Relaxed structures: Zr2CuAs4

Biaxial strain was applied to Zr2CuAs4 in the (001) plane. Positive strain is tensile. Indices refer to the conventional cell of the ordered crystal (P-4m2). The atoms and the rest of the lattice relaxed, so that the only stress is the imposed one.

Zr2CuAs4 (P-4m2), relaxed in HISS (our DFT code):
{"group": "P-4m2", "cell": {"a": 3.716, "c": 9.292}, "sites": [["As", "1c", 0.5, 0.5, 0.5], ["As", "1d", 0, 0, 0.5], ["As", "2g", 0, 0.5, 0.8339], ["Cu", "1a", 0, 0, 0], ["Zr", "2g", 0, 0.5, 0.2715]]}

Zr2CuAs4 (P-4m2), relaxed in LDA (CP2K):
{"group": "P-4m2", "cell": {"a": 3.732, "c": 8.859}, "sites": [["As", "1c", 0.5, 0.5, 0.5], ["As", "1d", 0, 0, 0.5], ["As", "2g", 0, 0.5, 0.8384], ["Cu", "1a", 0, 0, 0], ["Zr", "2g", 0, 0.5, 0.2637]]}

Zr2CuAs4 (P-4m2), -1.5% biaxial strain in the (001) plane, relaxed in r2SCAN (our DFT code):
{"group": "P-4m2", "cell": {"a": 3.709, "c": 9.325}, "sites": [["As", "1c", 0.5, 0.5, 0.5], ["As", "1d", 0, 0, 0.5], ["As", "2g", 0, 0.5, 0.8381], ["Cu", "1a", 0, 0, 0], ["Zr", "2g", 0, 0.5, 0.2695]]}

Zr2CuAs4 (P-4m2), -1.5% biaxial strain in the (001) plane, relaxed in PBEsol (our DFT code):
{"group": "P-4m2", "cell": {"a": 3.698, "c": 9.11}, "sites": [["As", "1c", 0.5, 0.5, 0.5], ["As", "1d", 0, 0, 0.5], ["As", "2g", 0, 0.5, 0.8381], ["Cu", "1a", 0, 0, 0], ["Zr", "2g", 0, 0.5, 0.2666]]}

Zr2CuAs4 (P-4m2), -1.5% biaxial strain in the (001) plane, relaxed in r2SCAN+SOC (our DFT code):
{"group": "P-4m2", "cell": {"a": 3.709, "c": 9.323}, "sites": [["As", "1c", 0.5, 0.5, 0.5], ["As", "1d", 0, 0, 0.5], ["As", "2g", 0, 0.5, 0.8381], ["Cu", "1a", 0, 0, 0], ["Zr", "2g", 0, 0.5, 0.2695]]}

Zr2CuAs4 (P-4m2), -1.5% biaxial strain in the (001) plane, relaxed in HSE06 (our DFT code):
{"group": "P-4m2", "cell": {"a": 3.677, "c": 9.424}, "sites": [["As", "1c", 0.5, 0.5, 0.5], ["As", "1d", 0, 0, 0.5], ["As", "2g", 0, 0.5, 0.8336], ["Cu", "1a", 0, 0, 0], ["Zr", "2g", 0, 0.5, 0.2723]]}

Zr2CuAs4 (P-4m2), -1.5% biaxial strain in the (001) plane, relaxed in HISS (our DFT code):
{"group": "P-4m2", "cell": {"a": 3.66, "c": 9.445}, "sites": [["As", "1c", 0.5, 0.5, 0.5], ["As", "1d", 0, 0, 0.5], ["As", "2g", 0, 0.5, 0.833], ["Cu", "1a", 0, 0, 0], ["Zr", "2g", 0, 0.5, 0.2736]]}

Zr2CuAs4 (P-4m2), -1.5% biaxial strain in the (001) plane, relaxed in LDA (CP2K):
{"group": "P-4m2", "cell": {"a": 3.676, "c": 9.046}, "sites": [["As", "1c", 0.5, 0.5, 0.5], ["As", "1d", 0, 0, 0.5], ["As", "2g", 0, 0.5, 0.8372], ["Cu", "1a", 0, 0, 0], ["Zr", "2g", 0, 0.5, 0.2665]]}

Zr2CuAs4 (P-4m2), -0.75% biaxial strain in the (001) plane, relaxed in r2SCAN (our DFT code):
{"group": "P-4m2", "cell": {"a": 3.737, "c": 9.238}, "sites": [["As", "1c", 0.5, 0.5, 0.5], ["As", "1d", 0, 0, 0.5], ["As", "2g", 0, 0.5, 0.8387], ["Cu", "1a", 0, 0, 0], ["Zr", "2g", 0, 0.5, 0.2684]]}

Zr2CuAs4 (P-4m2), -0.75% biaxial strain in the (001) plane, relaxed in PBEsol (our DFT code):
{"group": "P-4m2", "cell": {"a": 3.726, "c": 9.018}, "sites": [["As", "1c", 0.5, 0.5, 0.5], ["As", "1d", 0, 0, 0.5], ["As", "2g", 0, 0.5, 0.8386], ["Cu", "1a", 0, 0, 0], ["Zr", "2g", 0, 0.5, 0.2653]]}

Zr2CuAs4 (P-4m2), -0.75% biaxial strain in the (001) plane, relaxed in r2SCAN+SOC (our DFT code):
{"group": "P-4m2", "cell": {"a": 3.737, "c": 9.236}, "sites": [["As", "1c", 0.5, 0.5, 0.5], ["As", "1d", 0, 0, 0.5], ["As", "2g", 0, 0.5, 0.8387], ["Cu", "1a", 0, 0, 0], ["Zr", "2g", 0, 0.5, 0.2684]]}

Zr2CuAs4 (P-4m2), -0.75% biaxial strain in the (001) plane, relaxed in HSE06 (our DFT code):
{"group": "P-4m2", "cell": {"a": 3.705, "c": 9.345}, "sites": [["As", "1c", 0.5, 0.5, 0.5], ["As", "1d", 0, 0, 0.5], ["As", "2g", 0, 0.5, 0.8341], ["Cu", "1a", 0, 0, 0], ["Zr", "2g", 0, 0.5, 0.2712]]}

Zr2CuAs4 (P-4m2), -0.75% biaxial strain in the (001) plane, relaxed in HISS (our DFT code):
{"group": "P-4m2", "cell": {"a": 3.688, "c": 9.371}, "sites": [["As", "1c", 0.5, 0.5, 0.5], ["As", "1d", 0, 0, 0.5], ["As", "2g", 0, 0.5, 0.8334], ["Cu", "1a", 0, 0, 0], ["Zr", "2g", 0, 0.5, 0.2726]]}

Zr2CuAs4 (P-4m2), -0.75% biaxial strain in the (001) plane, relaxed in LDA (CP2K):
{"group": "P-4m2", "cell": {"a": 3.704, "c": 8.954}, "sites": [["As", "1c", 0.5, 0.5, 0.5], ["As", "1d", 0, 0, 0.5], ["As", "2g", 0, 0.5, 0.8377], ["Cu", "1a", 0, 0, 0], ["Zr", "2g", 0, 0.5, 0.2652]]}

Zr2CuAs4 (P-4m2), +0.75% biaxial strain in the (001) plane, relaxed in r2SCAN (our DFT code):
{"group": "P-4m2", "cell": {"a": 3.794, "c": 9.057}, "sites": [["As", "1c", 0.5, 0.5, 0.5], ["As", "1d", 0, 0, 0.5], ["As", "2g", 0, 0.5, 0.84], ["Cu", "1a", 0, 0, 0], ["Zr", "2g", 0, 0.5, 0.2659]]}

Zr2CuAs4 (P-4m2), +0.75% biaxial strain in the (001) plane, relaxed in PBEsol (our DFT code):
{"group": "P-4m2", "cell": {"a": 3.782, "c": 8.829}, "sites": [["As", "1c", 0.5, 0.5, 0.5], ["As", "1d", 0, 0, 0.5], ["As", "2g", 0, 0.5, 0.84], ["Cu", "1a", 0, 0, 0], ["Zr", "2g", 0, 0.5, 0.2624]]}

Zr2CuAs4 (P-4m2), +0.75% biaxial strain in the (001) plane, relaxed in r2SCAN+SOC (our DFT code):
{"group": "P-4m2", "cell": {"a": 3.794, "c": 9.056}, "sites": [["As", "1c", 0.5, 0.5, 0.5], ["As", "1d", 0, 0, 0.5], ["As", "2g", 0, 0.5, 0.84], ["Cu", "1a", 0, 0, 0], ["Zr", "2g", 0, 0.5, 0.2659]]}

Zr2CuAs4 (P-4m2), +0.75% biaxial strain in the (001) plane, relaxed in HSE06 (our DFT code):
{"group": "P-4m2", "cell": {"a": 3.761, "c": 9.182}, "sites": [["As", "1c", 0.5, 0.5, 0.5], ["As", "1d", 0, 0, 0.5], ["As", "2g", 0, 0.5, 0.8351], ["Cu", "1a", 0, 0, 0], ["Zr", "2g", 0, 0.5, 0.269]]}

Zr2CuAs4 (P-4m2), +0.75% biaxial strain in the (001) plane, relaxed in HISS (our DFT code):
{"group": "P-4m2", "cell": {"a": 3.744, "c": 9.21}, "sites": [["As", "1c", 0.5, 0.5, 0.5], ["As", "1d", 0, 0, 0.5], ["As", "2g", 0, 0.5, 0.8344], ["Cu", "1a", 0, 0, 0], ["Zr", "2g", 0, 0.5, 0.2704]]}

Zr2CuAs4 (P-4m2), +0.75% biaxial strain in the (001) plane, relaxed in LDA (CP2K):
{"group": "P-4m2", "cell": {"a": 3.76, "c": 8.766}, "sites": [["As", "1c", 0.5, 0.5, 0.5], ["As", "1d", 0, 0, 0.5], ["As", "2g", 0, 0.5, 0.8391], ["Cu", "1a", 0, 0, 0], ["Zr", "2g", 0, 0.5, 0.2623]]}

Zr2CuAs4 (P-4m2), +1.5% biaxial strain in the (001) plane, relaxed in r2SCAN (our DFT code):
{"group": "P-4m2", "cell": {"a": 3.822, "c": 8.962}, "sites": [["As", "1c", 0.5, 0.5, 0.5], ["As", "1d", 0, 0, 0.5], ["As", "2g", 0, 0.5, 0.8409], ["Cu", "1a", 0, 0, 0], ["Zr", "2g", 0, 0.5, 0.2645]]}

Zr2CuAs4 (P-4m2), +1.5% biaxial strain in the (001) plane, relaxed in PBEsol (our DFT code):
{"group": "P-4m2", "cell": {"a": 3.81, "c": 8.743}, "sites": [["As", "1c", 0.5, 0.5, 0.5], ["As", "1d", 0, 0, 0.5], ["As", "2g", 0, 0.5, 0.8406], ["Cu", "1a", 0, 0, 0], ["Zr", "2g", 0, 0.5, 0.2611]]}

Zr2CuAs4 (P-4m2), +1.5% biaxial strain in the (001) plane, relaxed in r2SCAN+SOC (our DFT code):
{"group": "P-4m2", "cell": {"a": 3.822, "c": 8.961}, "sites": [["As", "1c", 0.5, 0.5, 0.5], ["As", "1d", 0, 0, 0.5], ["As", "2g", 0, 0.5, 0.8409], ["Cu", "1a", 0, 0, 0], ["Zr", "2g", 0, 0.5, 0.2645]]}

Zr2CuAs4 (P-4m2), +1.5% biaxial strain in the (001) plane, relaxed in HSE06 (our DFT code):
{"group": "P-4m2", "cell": {"a": 3.789, "c": 9.101}, "sites": [["As", "1c", 0.5, 0.5, 0.5], ["As", "1d", 0, 0, 0.5], ["As", "2g", 0, 0.5, 0.8356], ["Cu", "1a", 0, 0, 0], ["Zr", "2g", 0, 0.5, 0.2679]]}

Zr2CuAs4 (P-4m2), +1.5% biaxial strain in the (001) plane, relaxed in HISS (our DFT code):
{"group": "P-4m2", "cell": {"a": 3.772, "c": 9.126}, "sites": [["As", "1c", 0.5, 0.5, 0.5], ["As", "1d", 0, 0, 0.5], ["As", "2g", 0, 0.5, 0.835], ["Cu", "1a", 0, 0, 0], ["Zr", "2g", 0, 0.5, 0.2691]]}

Zr2CuAs4 (P-4m2), +1.5% biaxial strain in the (001) plane, relaxed in LDA (CP2K):
{"group": "P-4m2", "cell": {"a": 3.788, "c": 8.678}, "sites": [["As", "1c", 0.5, 0.5, 0.5], ["As", "1d", 0, 0, 0.5], ["As", "2g", 0, 0.5, 0.8397], ["Cu", "1a", 0, 0, 0], ["Zr", "2g", 0, 0.5, 0.2609]]}

Zr2CuAs4 (P-4m2), +1.5% biaxial strain in the (001) plane, other dimensions held, relaxed in r2SCAN (our DFT code):
{"group": "P-4m2", "cell": {"a": 3.822, "c": 9.148}, "sites": [["As", "1c", 0.5, 0.5, 0.5], ["As", "1d", 0, 0, 0.5], ["As", "2g", 0, 0.5, 0.8396], ["Cu", "1a", 0, 0, 0], ["Zr", "2g", 0, 0.5, 0.267]]}

Zr2CuAs4 (P-4m2), +1.5% biaxial strain in the (001) plane, other dimensions held, relaxed in PBEsol (our DFT code):
{"group": "P-4m2", "cell": {"a": 3.81, "c": 8.924}, "sites": [["As", "1c", 0.5, 0.5, 0.5], ["As", "1d", 0, 0, 0.5], ["As", "2g", 0, 0.5, 0.8397], ["Cu", "1a", 0, 0, 0], ["Zr", "2g", 0, 0.5, 0.2635]]}

Zr2CuAs4 (P-4m2), +1.5% biaxial strain in the (001) plane, other dimensions held, relaxed in r2SCAN+SOC (our DFT code):
{"group": "P-4m2", "cell": {"a": 3.822, "c": 9.147}, "sites": [["As", "1c", 0.5, 0.5, 0.5], ["As", "1d", 0, 0, 0.5], ["As", "2g", 0, 0.5, 0.8396], ["Cu", "1a", 0, 0, 0], ["Zr", "2g", 0, 0.5, 0.267]]}

Zr2CuAs4 (P-4m2), +1.5% biaxial strain in the (001) plane, other dimensions held, relaxed in HSE06 (our DFT code):
{"group": "P-4m2", "cell": {"a": 3.789, "c": 9.263}, "sites": [["As", "1c", 0.5, 0.5, 0.5], ["As", "1d", 0, 0, 0.5], ["As", "2g", 0, 0.5, 0.8343], ["Cu", "1a", 0, 0, 0], ["Zr", "2g", 0, 0.5, 0.2703]]}

Zr2CuAs4 (P-4m2), +1.5% biaxial strain in the (001) plane, other dimensions held, relaxed in HISS (our DFT code):
{"group": "P-4m2", "cell": {"a": 3.772, "c": 9.293}, "sites": [["As", "1c", 0.5, 0.5, 0.5], ["As", "1d", 0, 0, 0.5], ["As", "2g", 0, 0.5, 0.8335], ["Cu", "1a", 0, 0, 0], ["Zr", "2g", 0, 0.5, 0.2716]]}

Zr2CuAs4 (P-4m2), +1.5% biaxial strain in the (001) plane, other dimensions held, relaxed in LDA (CP2K):
{"group": "P-4m2", "cell": {"a": 3.788, "c": 8.862}, "sites": [["As", "1c", 0.5, 0.5, 0.5], ["As", "1d", 0, 0, 0.5], ["As", "2g", 0, 0.5, 0.8389], ["Cu", "1a", 0, 0, 0], ["Zr", "2g", 0, 0.5, 0.2634]]}
